Relaxed structures: TiTa2

Films of TiTa2 with (110) faces were cut to different thicknesses. Each has the bulk's composition, and bare surfaces. The in-plane lattice was held at the bulk's, and all atoms relaxed.

TiTa2 (I4/mmm), relaxed in PBEsol+SOC (our DFT code):
{"group": "I4/mmm", "cell": {"a": 3.275, "c": 9.627}, "sites": [["Ta", "4e", 0, 0, 0.331], ["Ti", "2a", 0, 0, 0]]}

TiTa2 (I4/mmm), relaxed in r2SCAN+SOC (our DFT code):
{"group": "I4/mmm", "cell": {"a": 3.313, "c": 9.671}, "sites": [["Ta", "4e", 0, 0, 0.33], ["Ti", "2a", 0, 0, 0]]}

TiTa2 (I4/mmm), relaxed in vdW-DF-C09 (SIESTA):
{"group": "I4/mmm", "cell": {"a": 3.283, "c": 9.629}, "sites": [["Ta", "4e", 0, 0, 0.3306], ["Ti", "2a", 0, 0, 0]]}

The (110) surface of TiTa2 (I4/mmm), 7.0 Å film, relaxed in r2SCAN (our DFT code):
9
Lattice="4.6921 0 0 -2.346 4.8328 0 0 0 17.6387" pbc="T T F"
Ti 2.346 0 6.565
Ta 0 1.682 6.585
Ta 2.346 3.151 6.585
Ti 0 0 8.819
Ta 2.346 1.602 8.819
Ta 0 3.231 8.819
Ti 2.346 0 11.073
Ta 0 1.682 11.054
Ta 2.346 3.151 11.054

The (110) surface of TiTa2 (I4/mmm), 7.0 Å film, relaxed in PBEsol (Quantum ESPRESSO):
9
Lattice="4.6388 0 0 -2.3194 4.8001 0 0 0 17.6387" pbc="T T F"
Ti 2.319 0 6.584
Ta 0 1.652 6.599
Ta 2.319 3.148 6.599
Ti 0 0 8.819
Ta 2.319 1.59 8.819
Ta 0 3.21 8.819
Ta 0 1.652 11.039
Ta 2.319 3.148 11.039
Ti 2.319 0 11.055

The (110) surface of TiTa2 (I4/mmm), 7.0 Å film, relaxed in PBEsol+SOC (our DFT code):
9
Lattice="4.6329 0 0 -2.3164 4.8099 0 0 0 17.6387" pbc="T T F"
Ti 2.316 0 6.575
Ta 0 1.644 6.607
Ta 2.316 3.166 6.607
Ti 0 0 8.819
Ta 2.316 1.591 8.819
Ta 0 3.219 8.819
Ta 0 1.644 11.032
Ta 2.316 3.166 11.032
Ti 2.316 0 11.063

The (110) surface of TiTa2 (I4/mmm), 7.0 Å film, relaxed in r2SCAN+SOC (our DFT code):
9
Lattice="4.6869 0 0 -2.3435 4.8336 0 0 0 17.6387" pbc="T T F"
Ti 2.343 0 6.558
Ta 0 1.666 6.591
Ta 2.343 3.168 6.591
Ti 0 0 8.819
Ta 2.343 1.602 8.819
Ta 0 3.232 8.819
Ta 0 1.666 11.048
Ta 2.343 3.168 11.048
Ti 2.343 0 11.08

The (110) surface of TiTa2 (I4/mmm), 7.0 Å film, relaxed in vdW-DF-C09 (SIESTA):
9
Lattice="4.6454 0 0 -2.3227 4.811 0 0 0 17.6387" pbc="T T F"
Ti 2.323 0 6.58
Ta 0 1.665 6.593
Ta 2.323 3.146 6.593
Ti 0 0 8.819
Ta 2.323 1.596 8.819
Ta 0 3.215 8.819
Ta 0 1.665 11.046
Ta 2.323 3.146 11.046
Ti 2.323 0 11.059

The (110) surface of TiTa2 (I4/mmm), 9.3 Å film, relaxed in r2SCAN (our DFT code):
12
Lattice="4.6921 0 0 -2.346 4.8328 0 0 0 19.958" pbc="T T F"
Ti 2.346 0 6.556
Ta 0 1.712 6.578
Ta 2.346 3.121 6.578
Ti 0 0 8.736
Ta 2.346 1.613 8.811
Ta 0 3.22 8.811
Ta 0 1.613 11.147
Ta 2.346 3.22 11.147
Ti 2.346 0 11.222
Ti 0 0 13.403
Ta 2.346 1.712 13.38
Ta 0 3.121 13.38

The (110) surface of TiTa2 (I4/mmm), 9.3 Å film, relaxed in PBEsol (Quantum ESPRESSO):
12
Lattice="4.6388 0 0 -2.3194 4.8001 0 0 0 19.958" pbc="T T F"
Ti 2.319 0 6.587
Ta 0 1.677 6.611
Ta 2.319 3.123 6.611
Ti 0 0 8.764
Ta 2.319 1.601 8.822
Ta 0 3.199 8.822
Ta 0 1.601 11.136
Ta 2.319 3.199 11.136
Ti 2.319 0 11.194
Ta 2.319 1.677 13.347
Ta 0 3.123 13.347
Ti 0 0 13.371

The (110) surface of TiTa2 (I4/mmm), 9.3 Å film, relaxed in PBEsol+SOC (our DFT code):
12
Lattice="4.6329 0 0 -2.3164 4.8099 0 0 0 19.958" pbc="T T F"
Ti 2.316 0 6.587
Ta 0 1.668 6.62
Ta 2.316 3.142 6.62
Ti 0 0 8.776
Ta 2.316 1.601 8.824
Ta 0 3.209 8.824
Ta 0 1.601 11.134
Ta 2.316 3.209 11.134
Ti 2.316 0 11.182
Ta 2.316 1.668 13.338
Ta 0 3.142 13.338
Ti 0 0 13.371

The (110) surface of TiTa2 (I4/mmm), 9.3 Å film, relaxed in r2SCAN+SOC (our DFT code):
12
Lattice="4.6869 0 0 -2.3435 4.8336 0 0 0 19.958" pbc="T T F"
Ti 2.343 0 6.553
Ta 0 1.698 6.585
Ta 2.343 3.135 6.585
Ti 0 0 8.749
Ta 2.343 1.61 8.812
Ta 0 3.224 8.812
Ta 0 1.61 11.146
Ta 2.343 3.224 11.146
Ti 2.343 0 11.209
Ti 0 0 13.405
Ta 2.343 1.698 13.373
Ta 0 3.135 13.373

The (110) surface of TiTa2 (I4/mmm), 9.3 Å film, relaxed in vdW-DF-C09 (SIESTA):
12
Lattice="4.6454 0 0 -2.3227 4.811 0 0 0 19.958" pbc="T T F"
Ti 2.323 0 6.583
Ta 0 1.687 6.608
Ta 2.323 3.124 6.608
Ti 0 0 8.763
Ta 2.323 1.604 8.824
Ta 0 3.206 8.824
Ta 0 1.604 11.134
Ta 2.323 3.206 11.134
Ti 2.323 0 11.195
Ti 0 0 13.376
Ta 2.323 1.687 13.35
Ta 0 3.124 13.35

The (110) surface of TiTa2 (I4/mmm), 11.6 Å film, relaxed in r2SCAN (our DFT code):
15
Lattice="4.6921 0 0 -2.346 4.8328 0 0 0 22.2774" pbc="T T F"
Ti 2.346 0 6.537
Ta 0 1.709 6.552
Ta 2.346 3.124 6.552
Ti 0 0 8.715
Ta 2.346 1.614 8.804
Ta 0 3.219 8.804
Ti 2.346 0 11.139
Ta 0 1.655 11.139
Ta 2.346 3.178 11.139
Ta 2.346 1.614 13.473
Ta 0 3.219 13.473
Ti 0 0 13.563
Ti 2.346 0 15.74
Ta 0 1.709 15.725
Ta 2.346 3.124 15.725

The (110) surface of TiTa2 (I4/mmm), 11.6 Å film, relaxed in PBEsol (Quantum ESPRESSO):
15
Lattice="4.6388 0 0 -2.3194 4.8001 0 0 0 22.2774" pbc="T T F"
Ti 2.319 0 6.574
Ta 0 1.672 6.603
Ta 2.319 3.128 6.603
Ti 0 0 8.764
Ta 2.319 1.598 8.823
Ta 0 3.202 8.823
Ti 2.319 0 11.139
Ta 0 1.635 11.139
Ta 2.319 3.165 11.139
Ti 0 0 13.514
Ta 2.319 1.598 13.454
Ta 0 3.202 13.454
Ti 2.319 0 15.704
Ta 0 1.672 15.674
Ta 2.319 3.128 15.674

The (110) surface of TiTa2 (I4/mmm), 11.6 Å film, relaxed in PBEsol+SOC (our DFT code):
15
Lattice="4.6329 0 0 -2.3164 4.8099 0 0 0 22.2774" pbc="T T F"
Ti 2.316 0 6.576
Ta 0 1.665 6.618
Ta 2.316 3.145 6.618
Ti 0 0 8.779
Ta 2.316 1.599 8.827
Ta 0 3.211 8.827
Ti 2.316 0 11.139
Ta 0 1.623 11.139
Ta 2.316 3.187 11.139
Ti 0 0 13.499
Ta 2.316 1.599 13.45
Ta 0 3.211 13.45
Ti 2.316 0 15.701
Ta 0 1.665 15.66
Ta 2.316 3.145 15.66

The (110) surface of TiTa2 (I4/mmm), 11.6 Å film, relaxed in r2SCAN+SOC (our DFT code):
15
Lattice="4.6869 0 0 -2.3435 4.8336 0 0 0 22.2774" pbc="T T F"
Ti 2.343 0 6.538
Ta 0 1.692 6.567
Ta 2.343 3.141 6.567
Ti 0 0 8.735
Ta 2.343 1.614 8.806
Ta 0 3.22 8.806
Ti 2.343 0 11.139
Ta 0 1.631 11.139
Ta 2.343 3.203 11.139
Ti 0 0 13.542
Ta 2.343 1.614 13.471
Ta 0 3.22 13.471
Ti 2.343 0 15.739
Ta 0 1.692 15.711
Ta 2.343 3.141 15.711

The (110) surface of TiTa2 (I4/mmm), 11.6 Å film, relaxed in vdW-DF-C09 (SIESTA):
15
Lattice="4.6454 0 0 -2.3227 4.811 0 0 0 22.2774" pbc="T T F"
Ti 2.323 0 6.57
Ta 0 1.684 6.599
Ta 2.323 3.127 6.599
Ti 0 0 8.759
Ta 2.323 1.604 8.827
Ta 0 3.206 8.827
Ti 2.323 0 11.139
Ta 0 1.63 11.139
Ta 2.323 3.181 11.139
Ti 0 0 13.518
Ta 2.323 1.604 13.451
Ta 0 3.206 13.451
Ti 2.323 0 15.707
Ta 0 1.684 15.679
Ta 2.323 3.127 15.679

The (110) surface of TiTa2 (I4/mmm), 13.9 Å film, relaxed in r2SCAN (our DFT code):
18
Lattice="4.6921 0 0 -2.346 4.8328 0 0 0 24.5967" pbc="T T F"
Ti 2.346 0 6.53
Ta 0 1.708 6.545
Ta 2.346 3.124 6.545
Ti 0 0 8.703
Ta 2.346 1.608 8.784
Ta 0 3.225 8.784
Ti 2.346 0 11.135
Ta 0 1.662 11.137
Ta 2.346 3.171 11.137
Ti 0 0 13.461
Ta 2.346 1.662 13.46
Ta 0 3.171 13.46
Ta 0 1.608 15.812
Ta 2.346 3.225 15.812
Ti 2.346 0 15.894
Ti 0 0 18.067
Ta 2.346 1.708 18.052
Ta 0 3.124 18.052

The (110) surface of TiTa2 (I4/mmm), 13.9 Å film, relaxed in PBEsol (Quantum ESPRESSO):
18
Lattice="4.6388 0 0 -2.3194 4.8001 0 0 0 24.5967" pbc="T T F"
Ti 2.319 0 6.589
Ta 0 1.673 6.604
Ta 2.319 3.127 6.604
Ti 0 0 8.756
Ta 2.319 1.596 8.82
Ta 0 3.204 8.82
Ti 2.319 0 11.148
Ta 0 1.639 11.145
Ta 2.319 3.161 11.145
Ti 0 0 13.449
Ta 2.319 1.639 13.452
Ta 0 3.161 13.452
Ti 2.319 0 15.841
Ta 0 1.596 15.777
Ta 2.319 3.204 15.777
Ti 0 0 18.007
Ta 2.319 1.673 17.993
Ta 0 3.127 17.993

The (110) surface of TiTa2 (I4/mmm), 13.9 Å film, relaxed in PBEsol+SOC (our DFT code):
18
Lattice="4.6329 0 0 -2.3164 4.8099 0 0 0 24.5967" pbc="T T F"
Ti 2.316 0 6.592
Ta 0 1.666 6.62
Ta 2.316 3.144 6.62
Ti 0 0 8.775
Ta 2.316 1.597 8.826
Ta 0 3.213 8.826
Ti 2.316 0 11.15
Ta 0 1.634 11.146
Ta 2.316 3.176 11.146
Ti 0 0 13.447
Ta 2.316 1.634 13.451
Ta 0 3.176 13.451
Ti 2.316 0 15.822
Ta 0 1.597 15.771
Ta 2.316 3.213 15.771
Ti 0 0 18.005
Ta 2.316 1.666 17.977
Ta 0 3.144 17.977

The (110) surface of TiTa2 (I4/mmm), 13.9 Å film, relaxed in r2SCAN+SOC (our DFT code):
18
Lattice="4.6869 0 0 -2.3435 4.8336 0 0 0 24.5967" pbc="T T F"
Ti 2.343 0 6.531
Ta 0 1.692 6.559
Ta 2.343 3.141 6.559
Ti 0 0 8.723
Ta 2.343 1.607 8.788
Ta 0 3.226 8.788
Ti 2.343 0 11.139
Ta 0 1.651 11.137
Ta 2.343 3.183 11.137
Ti 0 0 13.457
Ta 2.343 1.651 13.46
Ta 0 3.183 13.46
Ta 0 1.607 15.809
Ta 2.343 3.226 15.809
Ti 2.343 0 15.873
Ta 2.343 1.692 18.038
Ta 0 3.141 18.038
Ti 0 0 18.066

The (110) surface of TiTa2 (I4/mmm), 13.9 Å film, relaxed in vdW-DF-C09 (SIESTA):
18
Lattice="4.6454 0 0 -2.3227 4.811 0 0 0 24.5967" pbc="T T F"
Ti 2.323 0 6.585
Ta 0 1.684 6.601
Ta 2.323 3.126 6.601
Ti 0 0 8.754
Ta 2.323 1.601 8.823
Ta 0 3.21 8.823
Ti 2.323 0 11.147
Ta 0 1.639 11.146
Ta 2.323 3.172 11.146
Ti 0 0 13.45
Ta 2.323 1.639 13.451
Ta 0 3.172 13.451
Ti 2.323 0 15.843
Ta 0 1.601 15.774
Ta 2.323 3.21 15.774
Ti 0 0 18.011
Ta 2.323 1.684 17.996
Ta 0 3.126 17.996
